Relaxed structures: Ga2SeS

The amount of Cd in Ga2SeS was varied, by putting it in place of one Ga atom (next to 1 Ga and 3 S) in cells of 28, 16 and 8 atoms. In each cell the atoms and the lattice relaxed.

Cd substituting for Ga (next to 1 Ga and 3 S) in Ga2SeS (R3m), 7.14% Cd, relaxed in PBE+D3(BJ) (VASP):
{"group": "R3", "cell": {"a": 9.847, "c": 22.979}, "sites": [["Cd", "3a", 0, 0, 0.9406], ["Ga", "3a", 0, 0, 0.0533], ["Ga", "9b", 0.0482, 0.8095, 0.7185], ["Ga", "9b", 0.0492, 0.8116, 0.6118], ["Ga", "9b", 0.1369, 0.4298, 0.9453], ["Ga", "9b", 0.1407, 0.4284, 0.0519], ["S", "3a", 0, 0, 0.5685], ["S", "9b", 0.04, 0.8049, 0.2356], ["S", "9b", 0.1251, 0.4061, 0.5638], ["Se", "3a", 0, 0, 0.7704], ["Se", "9b", 0.0455, 0.8083, 0.4367], ["Se", "9b", 0.1415, 0.4268, 0.7715]]}

Cd substituting for Ga (next to 1 Ga and 3 S) in Ga2SeS (R3m), 12.5% Cd, spin-polarized, relaxed in PBE+D3(BJ) (VASP):
{"group": "R3m", "cell": {"a": 7.498, "c": 22.855}, "sites": [["Cd", "3a", 0, 0, 0.9452], ["Ga", "3a", 0, 0, 0.0582], ["Ga", "9b", 0.0026, 0.5013, 0.0512], ["Ga", "9b", 0.0096, 0.5048, 0.9434], ["S", "3a", 0, 0, 0.5708], ["S", "9b", 0.1752, 0.3504, 0.8978], ["Se", "3a", 0, 0, 0.7681], ["Se", "9b", 0.1695, 0.3389, 0.1056]]}

Cd substituting for Ga (next to 1 Ga and 3 S) in Ga2SeS (R3m), 25% Cd, spin-polarized, relaxed in PBE+D3(BJ) (VASP):
8
Lattice="3.7872 0 0 -1.8936 -3.2798 0 1.8936 1.0933 -15.243" pbc="T T T"
Ga 0 -2.187 -13.969
Se 1.894 -1.093 -12.796
S 3.787 0 -9.85
Ga 1.894 -1.093 -8.849
Ga 1.894 -1.093 -6.396
Se 3.787 0 -5.245
S 0 -2.187 -2.495
Cd 3.787 0 -1.341
